Relaxed structures: NbW3C4

Biaxial strain was applied to NbW3C4 in the (100) plane. Positive strain is tensile. Indices refer to the conventional cell of the ordered crystal (Imm2). On the hexagonal axes of the simpler crystal in which Nb and W aren't told apart, (100) is of the type {11-20}. The atoms and the rest of the lattice relaxed, so that the only stress is the imposed one.

NbW3C4 (Imm2), -3% biaxial strain in the (100) plane, relaxed in PBE (VASP):
{"group": "Imm2", "cell": {"a": 3.015, "b": 11.091, "c": 4.968}, "sites": [["C", "4d", 0, 0.1283, 0.6679], ["C", "4d", 0, 0.3735, 0.6609], ["Nb", "2b", 0, 0.5, 0.0032], ["W", "2a", 0, 0, 0.0017], ["W", "4d", 0, 0.25, 0.002]]}

NbW3C4 (Imm2), -1.5% biaxial strain in the (100) plane, relaxed in PBE (VASP):
{"group": "Imm2", "cell": {"a": 2.979, "b": 11.262, "c": 5.045}, "sites": [["C", "4d", 0, 0.1286, 0.3307], ["C", "4d", 0, 0.3735, 0.3376], ["Nb", "2b", 0, 0.5, 0.9986], ["W", "2a", 0, 0, 0.0004], ["W", "4d", 0, 0.2501, 0.9989]]}

NbW3C4 (Imm2), +1.5% biaxial strain in the (100) plane, relaxed in PBE (VASP):
{"group": "Imm2", "cell": {"a": 2.921, "b": 11.605, "c": 5.198}, "sites": [["C", "4d", 0, 0.1293, 0.671], ["C", "4d", 0, 0.3736, 0.6641], ["Nb", "2b", 0, 0.5, 0.9992], ["W", "2a", 0, 0, 0.9972], ["W", "4d", 0, 0.25, 0.9999]]}

NbW3C4 (Imm2), +3% biaxial strain in the (100) plane, relaxed in PBE (VASP):
{"group": "Imm2", "cell": {"a": 2.898, "b": 11.777, "c": 5.275}, "sites": [["C", "4d", 0, 0.1298, 0.6715], ["C", "4d", 0, 0.3738, 0.6644], ["Nb", "2b", 0, 0.5, 0.9987], ["W", "2a", 0, 0, 0.9968], ["W", "4d", 0, 0.2499, 0.9997]]}

NbW3C4 (Imm2), +3% biaxial strain in the (100) plane, other dimensions held, relaxed in PBE (VASP):
{"group": "Imm2", "cell": {"a": 2.948, "b": 11.777, "c": 5.275}, "sites": [["C", "4d", 0, 0.1299, 0.3289], ["C", "4d", 0, 0.3736, 0.3361], ["Nb", "2b", 0, 0.5, 0.0007], ["W", "2a", 0, 0, 0.0027], ["W", "4d", 0, 0.2499, 0.9999]]}
